Relaxed structures: Cd6S2SeTe3

One point defect at a time was put into Cd6S2SeTe3: Se-on-S antisite (site 2 of 2); Cu interstitial. The perfect cell has 36 atoms. Its lattice was held, and the atoms relaxed.

Cd6S2SeTe3 (Cm), relaxed in PBEsol (VASP):
{"group": "Cm", "cell": {"a": 14.557, "b": 4.401, "c": 12.346, "beta": 114.99}, "sites": [["Cd", "2a", 0.0128, 0, 0.5128], ["Cd", "2a", 0.1634, 0.5, 0.3585], ["Cd", "2a", 0.1771, 0.5, 0.8162], ["Cd", "2a", 0.3262, 0, 0.1673], ["Cd", "2a", 0.3349, 0, 0.6649], ["Cd", "2a", 0.4849, 0.5, 0.9793], ["S", "2a", 0.1697, 0, 0.4721], ["S", "2a", 0.3336, 0.5, 0.775], ["Se", "2a", 0.0015, 0.5, 0.6255], ["Te", "2a", 0.0001, 0.5, 0.1267], ["Te", "2a", 0.1637, 0, 0.9453], ["Te", "2a", 0.332, 0.5, 0.3064]]}

A neutral Se-on-S antisite (site 2 of 2) in Cd6S2SeTe3 (Cm), 36-atom cell, relaxed in PBEsol (VASP):
36
Lattice="-7.2783 -6.6011 -0.0253 -7.2783 6.6011 -0.0253 5.2542 0 -11.1723" pbc="T T T"
Cd -1.917 -2.202 -10.969
Cd -9.195 0.002 -10.994
Cd -1.932 2.2 -10.955
Te -4.696 -2.203 -10.595
Te 2.583 0.003 -10.57
Te -4.703 2.2 -10.591
Cd -5.567 -0.003 -9.155
Cd 1.711 -2.198 -9.13
Cd 1.696 2.2 -9.136
S -0.782 -2.196 -8.691
S -8.06 -0.004 -8.717
S -0.791 2.2 -8.677
Cd -1.424 -4.401 -7.508
Cd -1.371 -0.006 -7.455
Cd -1.371 4.406 -7.455
Se -4.036 -4.401 -7.024
Se -3.995 -0.013 -7.03
Se -3.995 4.413 -7.03
Cd -4.761 -2.197 -5.757
Cd -4.686 2.2 -5.771
Cd 2.518 -0.003 -5.731
S -7.26 -2.223 -5.318
S 0.018 0.022 -5.293
Se -7.27 2.2 -5.294
Cd -7.757 -4.401 -4.032
Cd -0.511 -2.116 -3.97
Cd -7.789 -0.084 -3.995
Te -10.52 -0.01 -3.454
Te -3.241 -2.191 -3.429
Te -3.202 2.2 -3.424
Cd -11.16 -2.207 -1.904
Cd -3.882 0.007 -1.879
Cd -11.143 2.2 -1.91
Te -6.608 -4.401 -1.438
Te -6.621 0.001 -1.42
Te -6.621 4.4 -1.42

A neutral Cu interstitial in Cd6S2SeTe3 (Cm), 36-atom cell, relaxed in PBEsol (VASP):
37
Lattice="-7.2783 -6.6011 -0.0253 -7.2783 6.6011 -0.0253 5.2542 0 -11.1723" pbc="T T T"
Cd -9.098 -0.023 -10.992
Cd -1.886 2.216 -10.958
Cd -1.88 -2.169 -10.94
Te -4.666 -2.259 -10.622
Te 2.622 -0.004 -10.575
Te -4.68 2.153 -10.623
Cd -5.534 -0.054 -9.163
Cd 1.728 -2.293 -9.116
Cd 1.719 2.189 -9.089
S -0.748 -2.202 -8.679
S -8.023 -0.002 -8.711
S -0.767 2.192 -8.686
Cd -1.341 -0.003 -7.467
Cd -8.631 2.194 -7.492
Cd -1.343 4.397 -7.483
Se -3.98 -4.43 -7.015
Se -3.972 -0.046 -7.031
Se -3.978 4.381 -7.027
Cd -4.802 2.155 -5.871
Cd -4.762 -2.235 -5.777
Cd 2.508 -0.022 -5.756
S -7.251 -2.198 -5.339
S 0.024 -0.015 -5.298
S -7.259 2.193 -5.316
Cd -7.714 -4.401 -4.14
Cd -7.745 -0.01 -4.096
Cd -7.749 4.396 -4.086
Te -3.212 -2.246 -3.456
Te -10.482 -0.085 -3.5
Te -3.201 2.164 -3.464
Cd -11.048 2.117 -1.971
Cd -11.171 -2.241 -1.915
Cd -3.964 -0.101 -1.911
Te -6.594 -4.361 -1.458
Te -6.634 4.393 -1.461
Te -6.669 0.013 -1.448
Cu -1.803 1.512 -1.36
